Relaxed structures: In3GaSeS3

One point defect at a time was put into In3GaSeS3: S vacancy (next to 3 In); In vacancy (next to 1 In, 2 S and 1 Se). The perfect cell has 32 atoms. Its lattice was held, and the atoms relaxed.

In3GaSeS3 (Pm), relaxed in HSE06:
{"group": "Pm", "cell": {"a": 5.108, "b": 3.916, "c": 10.362, "beta": 90.19}, "sites": [["Ga", "1a", 0.1214, 0, 0.1266], ["In", "1a", 0.9175, 0, 0.8884], ["In", "1b", 0.3879, 0.5, 0.6173], ["In", "1b", 0.6162, 0.5, 0.3723], ["S", "1a", 0.0833, 0, 0.6577], ["S", "1a", 0.9152, 0, 0.3269], ["S", "1b", 0.3792, 0.5, 0.1592], ["Se", "1b", 0.5792, 0.5, 0.8516]]}

In3GaSeS3 (Pm), relaxed in PBEsol (doubtful: it relaxed to a cell whose proportions differ from the given one's by over 8%):
{"group": "Pm", "cell": {"a": 4.427, "b": 3.908, "c": 10.564, "beta": 90.06}, "sites": [["Ga", "1a", 0.8616, 0, 0.1266], ["In", "1a", 0.0802, 0, 0.8918], ["In", "1b", 0.382, 0.5, 0.3745], ["In", "1b", 0.6261, 0.5, 0.6151], ["S", "1a", 0.0188, 0, 0.3367], ["S", "1a", 0.9916, 0, 0.6516], ["S", "1b", 0.5486, 0.5, 0.1475], ["Se", "1b", 0.4912, 0.5, 0.8562]]}

In3GaSeS3 (Pm), relaxed in r2SCAN+D3(BJ)-ATM (doubtful: it relaxed to a cell whose proportions differ from the given one's by over 8%):
{"group": "Pm", "cell": {"a": 4.627, "b": 3.908, "c": 10.536, "beta": 90.15}, "sites": [["Ga", "1a", 0.1363, 0, 0.1261], ["In", "1a", 0.9136, 0, 0.8922], ["In", "1b", 0.3745, 0.5, 0.6145], ["In", "1b", 0.6217, 0.5, 0.3751], ["S", "1a", 0.0312, 0, 0.6542], ["S", "1a", 0.9623, 0, 0.3329], ["S", "1b", 0.4297, 0.5, 0.152], ["Se", "1b", 0.5308, 0.5, 0.8531]]}

A neutral S vacancy (next to 3 In) in In3GaSeS3 (Pm), 32-atom cell, relaxed in HSE06:
31
Lattice="10.2164 0 -0.0149 5.1082 -7.8311 -0.0075 5.1278 0 -10.3696" pbc="T T T"
Ga 10.913 -3.933 -9.129
Ga 16.022 -3.898 -9.136
Ga 5.753 0 -8.998
Ga 10.875 0 -8.865
S 12.24 -5.913 -8.752
S 17.318 -5.898 -8.782
S 12.21 -1.933 -8.774
S 7.132 -1.918 -8.744
S 9.84 -3.927 -7.062
S 14.948 -3.904 -7.069
S 4.728 0 -6.884
S 9.873 0 -6.835
In 13.4 -1.983 -6.557
In 8.292 -5.848 -6.55
In 13.391 -5.846 -6.48
In 8.283 -1.986 -6.472
In 6.993 -5.796 -4.074
In 12.101 -2.035 -4.081
In 12.177 -6.337 -3.972
In 7.069 -1.494 -3.965
S 10.739 -4.134 -3.628
S 5.631 -3.697 -3.62
S 10.667 0 -3.509
Se 8.072 -5.799 -1.656
Se 13.26 -5.848 -1.602
Se 2.963 -2.032 -1.648
Se 8.152 -1.983 -1.594
In 4.808 -3.91 -1.258
In 9.916 -3.921 -1.265
In 9.769 0 -1.093
In 4.11 0 -0.574

A neutral S vacancy (next to 3 In) in In3GaSeS3 (Pm), 32-atom cell, relaxed in PBEsol (doubtful: it relaxed to a cell whose proportions differ from the given one's by over 8%):
31
Lattice="8.854 0 0.0048 4.427 -7.8151 0.0024 4.4219 0 -10.5612" pbc="T T T"
Ga 9.478 -3.942 -9.252
Ga 13.905 -3.873 -9.25
Ga 5.066 0 -9.227
Ga 9.565 0 -9.062
S 10.885 -5.878 -9.01
S 15.313 -5.837 -9.001
S 10.886 -1.978 -9.003
S 6.458 -1.937 -9.012
S 8.802 -3.914 -7.023
S 13.229 -3.901 -7.021
S 4.337 0 -6.999
S 8.786 0 -6.922
In 7.189 -5.844 -6.607
In 11.564 -5.829 -6.558
In 7.137 -1.986 -6.56
In 11.616 -1.971 -6.605
In 10.33 -6.303 -4.06
In 6.006 -5.779 -4.118
In 10.433 -2.036 -4.115
In 5.903 -1.512 -4.063
S 8.93 -4.031 -3.704
S 4.503 -3.784 -3.706
S 8.892 0 -3.656
Se 6.76 -5.91 -1.601
Se 2.333 -1.906 -1.603
Se 11.067 -5.884 -1.54
Se 6.64 -1.931 -1.542
In 4.069 -3.914 -1.191
In 8.496 -3.902 -1.189
In 8.45 0 -1.112
In 4.05 0 -0.884

A neutral S vacancy (next to 3 In) in In3GaSeS3 (Pm), 32-atom cell, relaxed in r2SCAN:
31
Lattice="9.6125 0 -0.0163 4.8063 -7.8369 -0.0082 4.826 0 -10.5126" pbc="T T T"
Ga 10.308 -3.936 -9.261
Ga 15.114 -3.901 -9.269
Ga 5.438 0 -9.145
Ga 10.346 0 -8.997
S 11.655 -5.924 -8.923
S 16.468 -5.885 -8.934
S 11.662 -1.952 -8.926
S 6.849 -1.913 -8.914
S 9.416 -3.924 -7.112
S 14.222 -3.913 -7.121
S 4.578 0 -6.967
S 9.438 0 -6.921
In 12.62 -5.852 -6.554
In 7.838 -5.844 -6.601
In 12.644 -1.993 -6.609
In 7.814 -1.985 -6.546
In 11.339 -2.028 -4.152
In 11.366 -6.341 -4.06
In 6.533 -5.809 -4.144
In 6.56 -1.496 -4.052
S 9.937 -4.102 -3.704
S 5.131 -3.735 -3.696
S 9.862 0 -3.594
Se 7.475 -5.84 -1.671
Se 2.669 -1.997 -1.663
Se 12.288 -5.856 -1.616
Se 7.482 -1.981 -1.608
In 9.293 -3.917 -1.256
In 4.486 -3.92 -1.248
In 9.131 0 -1.096
In 3.878 0 -0.532

A neutral S vacancy (next to 3 In) in In3GaSeS3 (Pm), 32-atom cell, relaxed in r2SCAN+D3(BJ)-ATM (doubtful: it relaxed to a cell whose proportions differ from the given one's by over 8%):
31
Lattice="9.2537 0 -0.0119 4.6269 -7.8165 -0.0059 4.6413 0 -10.5422" pbc="T T T"
Ga 9.93 -3.93 -9.277
Ga 14.557 -3.887 -9.283
Ga 5.255 0 -9.189
S 11.29 -5.901 -8.967
S 15.941 -5.855 -8.972
S 11.314 -1.961 -8.966
S 6.663 -1.916 -8.961
Ga 10.018 0 -9.03
S 9.137 -3.907 -7.094
S 13.763 -3.91 -7.1
S 4.469 0 -6.988
S 9.147 0 -6.94
In 7.553 -5.828 -6.604
In 12.137 -5.838 -6.559
In 7.51 -1.978 -6.553
In 12.18 -1.988 -6.61
In 6.275 -5.793 -4.154
In 10.902 -2.024 -4.16
In 10.877 -6.325 -4.074
In 6.25 -1.492 -4.068
S 9.472 -4.067 -3.716
S 4.845 -3.75 -3.71
S 9.408 0 -3.623
Se 7.135 -5.848 -1.661
Se 2.508 -1.968 -1.655
Se 11.719 -5.852 -1.601
Se 7.092 -1.964 -1.595
In 4.295 -3.919 -1.23
In 8.922 -3.897 -1.236
In 8.78 0 -1.099
In 3.828 0 -0.586

A neutral In vacancy (next to 1 In, 2 S and 1 Se) in In3GaSeS3 (Pm), 32-atom cell, spin-polarized, relaxed in HSE06:
31
Lattice="10.2164 0 -0.0149 5.1082 -7.8311 -0.0075 5.1278 0 -10.3696" pbc="T T T"
Ga 16.051 -3.843 -9.205
Ga 10.943 -0.072 -9.197
Ga 10.757 -3.778 -9.056
Ga 5.649 -0.137 -9.048
S 17.322 -5.873 -8.762
S 11.94 -5.873 -8.732
S 12.24 -1.981 -8.69
S 7.131 -1.934 -8.682
In 13.779 -5.873 -7.241
S 14.998 -3.829 -7.021
S 9.89 -0.087 -7.013
S 9.79 -3.866 -6.949
S 4.682 -0.049 -6.942
In 8.338 -5.873 -6.448
In 8.193 -1.99 -6.379
In 13.301 -1.925 -6.387
In 7.139 -5.873 -3.881
In 12.067 -2.051 -3.879
In 6.958 -1.865 -3.871
S 10.707 -7.71 -3.578
S 10.707 -4.037 -3.578
S 15.728 -7.79 -3.526
S 5.512 -3.957 -3.511
Se 8.09 -5.873 -1.453
Se 8.031 -1.984 -1.494
Se 2.923 -1.931 -1.486
Se 13.086 -5.873 -1.321
In 9.848 -3.899 -1.309
In 4.74 -0.016 -1.302
In 4.621 -3.896 -1.151
In 9.729 -0.019 -1.158

A neutral In vacancy (next to 1 In, 2 S and 1 Se) in In3GaSeS3 (Pm), 32-atom cell, spin-polarized, relaxed in PBEsol (doubtful):
31
Lattice="8.854 0 0.0048 4.427 -7.8151 0.0024 4.4219 0 -10.5612" pbc="T T T"
Ga 9.389 -3.808 -9.256
Ga 4.962 -0.099 -9.259
Ga 13.912 -7.798 -9.24
S 10.745 -5.861 -9.216
Ga 13.912 -3.924 -9.24
S 15.303 -5.861 -8.951
S 6.439 -2.005 -8.931
S 10.866 -1.902 -8.929
S 8.876 -7.799 -6.972
In 11.69 -5.861 -7.001
S 8.876 -3.924 -6.972
S 13.178 -3.887 -6.961
S 8.751 -0.02 -6.963
In 7.261 -5.861 -6.546
In 7.162 -2.023 -6.492
In 11.589 -1.884 -6.489
In 6.093 -5.861 -4.032
In 6.045 -1.947 -3.951
In 10.472 -1.96 -3.948
S 13.311 -7.791 -3.666
S 4.457 -3.932 -3.671
S 8.899 -3.887 -3.679
S 4.472 -0.021 -3.681
Se 11.011 -5.861 -1.69
Se 6.713 -5.861 -1.489
Se 6.66 -1.985 -1.41
Se 2.233 -1.922 -1.412
In 8.583 -7.81 -1.214
In 12.79 -7.754 -1.158
In 3.936 -3.968 -1.163
In 8.583 -3.912 -1.214

A neutral In vacancy (next to 1 In, 2 S and 1 Se) in In3GaSeS3 (Pm), 32-atom cell, spin-polarized, relaxed in r2SCAN:
31
Lattice="9.6125 0 -0.0163 4.8063 -7.8369 -0.0082 4.826 0 -10.5126" pbc="T T T"
Ga 15.108 -3.861 -9.309
Ga 10.302 -0.057 -9.3
Ga 10.18 -3.795 -9.199
Ga 5.374 -0.123 -9.191
S 11.433 -5.878 -8.969
S 16.401 -5.878 -8.903
S 11.653 -1.959 -8.857
S 6.847 -1.959 -8.849
In 12.977 -5.878 -7.149
S 14.234 -3.82 -7.054
S 9.385 -3.884 -7.018
S 9.428 -0.098 -7.046
S 4.578 -0.034 -7.01
In 7.892 -5.878 -6.522
In 7.732 -2.02 -6.464
In 12.538 -1.898 -6.472
In 6.67 -5.878 -3.988
In 11.31 -2.04 -3.972
In 6.504 -1.879 -3.963
S 14.634 -7.797 -3.623
S 9.944 -7.713 -3.635
S 5.021 -3.958 -3.607
S 9.944 -4.042 -3.635
Se 7.451 -5.878 -1.502
Se 7.416 -1.984 -1.515
Se 2.61 -1.934 -1.507
Se 12.18 -5.878 -1.37
In 9.236 -3.91 -1.283
In 4.43 -0.008 -1.274
In 4.336 -3.906 -1.158
In 9.142 -0.013 -1.166

A neutral In vacancy (next to 1 In, 2 S and 1 Se) in In3GaSeS3 (Pm), 32-atom cell, spin-polarized, relaxed in r2SCAN+D3(BJ)-ATM (doubtful: it relaxed to a cell whose proportions differ from the given one's by over 8%):
31
Lattice="9.2537 0 -0.0119 4.6269 -7.8165 -0.0059 4.6413 0 -10.5422" pbc="T T T"
Ga 14.532 -3.869 -9.311
Ga 9.905 -0.039 -9.306
Ga 9.828 -3.788 -9.232
Ga 5.201 -0.12 -9.226
S 11.105 -5.862 -9.06
S 15.856 -5.862 -8.948
S 6.659 -1.98 -8.891
S 11.286 -1.928 -8.897
In 12.418 -5.862 -7.062
S 9.137 -3.888 -7.017
S 13.741 -3.83 -7.035
S 9.114 -0.078 -7.029
S 4.51 -0.021 -7.011
In 7.618 -5.862 -6.537
In 7.456 -2.028 -6.479
In 12.083 -1.881 -6.485
In 6.399 -5.862 -4.025
In 10.877 -2.028 -3.992
In 6.25 -1.88 -3.986
S 13.997 -7.779 -3.656
S 9.5 -7.692 -3.653
S 9.5 -4.033 -3.653
S 4.744 -3.945 -3.644
Se 7.077 -5.862 -1.512
Se 7.062 -1.977 -1.507
Se 2.435 -1.931 -1.501
Se 11.663 -5.862 -1.369
In 8.887 -3.906 -1.265
In 4.26 -0.002 -1.259
In 4.191 -3.893 -1.161
In 8.818 -0.016 -1.167
